Relaxed structures: CoAuAgSn2

One point defect at a time was put into CoAuAgSn2: Co vacancy; Au vacancy. The perfect cell has 30 atoms. Its lattice was held, and the atoms relaxed.

CoAuAgSn2 (P3m1), spin-polarized, relaxed in PBEsol:
{"group": "P3m1", "cell": {"a": 4.349, "c": 5.679}, "sites": [["Ag", "1a", 0, 0, 0.8012], ["Au", "1c", "2/3", "1/3", 0.0354], ["Co", "1c", "2/3", "1/3", 0.5183], ["Sn", "1a", 0, 0, 0.2823], ["Sn", "1b", "1/3", "2/3", 0.6127]]}

A neutral Co vacancy in CoAuAgSn2 (P3m1), 30-atom cell, spin-polarized, relaxed in r2SCAN (doubtful):
{"group": "P31m", "cell": {"a": 7.545, "c": 11.596}, "sites": [["Ag", "3c", 0, 0.2218, 0.9326], ["Ag", "3c", 0, 0.3672, 0.3988], ["Au", "1a", 0, 0, 0.1407], ["Au", "1a", 0, 0, 0.4968], ["Au", "2b", "1/3", "2/3", 0.5202], ["Au", "2b", "1/3", "2/3", 0.9758], ["Co", "1a", 0, 0, 0.7387], ["Co", "2b", "1/3", "2/3", 0.2489], ["Co", "2b", "1/3", "2/3", 0.7439], ["Sn", "3c", 0, 0.3218, 0.6407], ["Sn", "3c", 0, 0.3959, 0.1346], ["Sn", "3c", 0, 0.6437, 0.8035], ["Sn", "3c", 0, 0.7076, 0.3022]]}

A neutral Co vacancy in CoAuAgSn2 (P3m1), 30-atom cell, spin-polarized, relaxed in PBEsol:
{"group": "P31m", "cell": {"a": 7.532, "c": 11.358}, "sites": [["Ag", "3c", 0, 0.6251, 0.6041], ["Ag", "3c", 0, 0.7752, 0.0705], ["Au", "1a", 0, 0, 0.5068], ["Au", "1a", 0, 0, 0.8658], ["Au", "2b", "1/3", "2/3", 0.0198], ["Au", "2b", "1/3", "2/3", 0.4796], ["Co", "1a", 0, 0, 0.2627], ["Co", "2b", "1/3", "2/3", 0.2525], ["Co", "2b", "1/3", "2/3", 0.7486], ["Sn", "3c", 0, 0.284, 0.6966], ["Sn", "3c", 0, 0.3589, 0.1942], ["Sn", "3c", 0, 0.6009, 0.8653], ["Sn", "3c", 0, 0.6816, 0.3602]]}

A neutral Au vacancy in CoAuAgSn2 (P3m1), 30-atom cell, spin-polarized, relaxed in r2SCAN (doubtful):
{"group": "P31m", "cell": {"a": 7.545, "c": 11.596}, "sites": [["Ag", "3c", 0, 0.3249, 0.9059], ["Ag", "3c", 0, 0.3351, 0.4025], ["Au", "1a", 0, 0, 0.5134], ["Au", "2b", "1/3", "2/3", 0.0199], ["Au", "2b", "1/3", "2/3", 0.5196], ["Co", "1a", 0, 0, 0.263], ["Co", "1a", 0, 0, 0.7454], ["Co", "2b", "1/3", "2/3", 0.2576], ["Co", "2b", "1/3", "2/3", 0.7568], ["Sn", "3c", 0, 0.3212, 0.141], ["Sn", "3c", 0, 0.3339, 0.6423], ["Sn", "3c", 0, 0.6646, 0.3022], ["Sn", "3c", 0, 0.6666, 0.807]]}

A neutral Au vacancy in CoAuAgSn2 (P3m1), 30-atom cell, spin-polarized, relaxed in PBEsol:
{"group": "P31m", "cell": {"a": 7.532, "c": 11.358}, "sites": [["Ag", "3c", 0, 0.6641, 0.5999], ["Ag", "3c", 0, 0.6723, 0.0977], ["Au", "1a", 0, 0, 0.4891], ["Au", "2b", "1/3", "2/3", 0.4801], ["Au", "2b", "1/3", "2/3", 0.9807], ["Co", "1a", 0, 0, 0.253], ["Co", "1a", 0, 0, 0.737], ["Co", "2b", "1/3", "2/3", 0.2383], ["Co", "2b", "1/3", "2/3", 0.7393], ["Sn", "3c", 0, 0.3322, 0.1913], ["Sn", "3c", 0, 0.3349, 0.6962], ["Sn", "3c", 0, 0.6683, 0.3586], ["Sn", "3c", 0, 0.6813, 0.8602]]}
